Monoclinic YSc2B3N6 from first principles

YSc2B3N6 was built from YSc2Al3N6 (C2; itself made from ScN by substitution) by replacing Al by B.

Structure relaxed by PBEsol in the program VASP. Relaxed separately: the machine-learned potential PET-OMat-S.

Computing times, on virtual CPUs of a shared server
Method | k-points | One run
PBEsol (VASP) | 6×6×5 | 4.4 min on 1 CPU
PET-OMat-S | n/a | under 1 s on 1 CPU
One run is the wall time to compute the 12-atom cell from scratch, at fixed geometry with those k-points, plus any analysis of its bands, orbitals and charges, which differs between methods.

An atom moved by 2.0 Å as the cell relaxed, so its bonds may not be those that it was built with. A machine-learned potential finds that this structure, once disturbed, distorts and gains at least 165 meV per atom.

{"space_group": "C2 (No. 5)", "abc_angstrom": [5.491, 10.907, 5.638], "angles": [90, 115.14, 90], "sites": [["N", "4c", 0.26, 0.1493, 0.2893], ["N", "4c", 0.2376, 0.5368, 0.1902], ["N", "4c", 0.2128, 0.3586, 0.7311], ["B", "2a", 0, 0.4989, 0], ["B", "2b", 0, 0.3775, 0.5], ["B", "2b", 0, 0.6468, 0.5], ["Sc", "2a", 0, 0.0187, 0], ["Sc", "2b", 0, 0.1411, 0.5], ["Y", "2a", 0, 0.7277, 0]]}

Y has 1 B at 2.50 and 6 N at 2.19 to 2.64 Å.

Method | Band gap (eV) | Formation energy (eV/atom) | Volume per atom (Å³) | Harmonic-mean electron mass (m_e)
PBEsol | 2.05 | −1.103 | 12.74 | 0.844
PET-OMat-S | n/a | −1.087 | 13.34 | n/a

In PBEsol the gap is indirect; the valence edge is mainly N p; the conduction edge is mainly Sc d and Y d.

At 0 K, PET-OMat-S finds it unstable, with imaginary vibration at the zone centre (down to 86i cm⁻¹).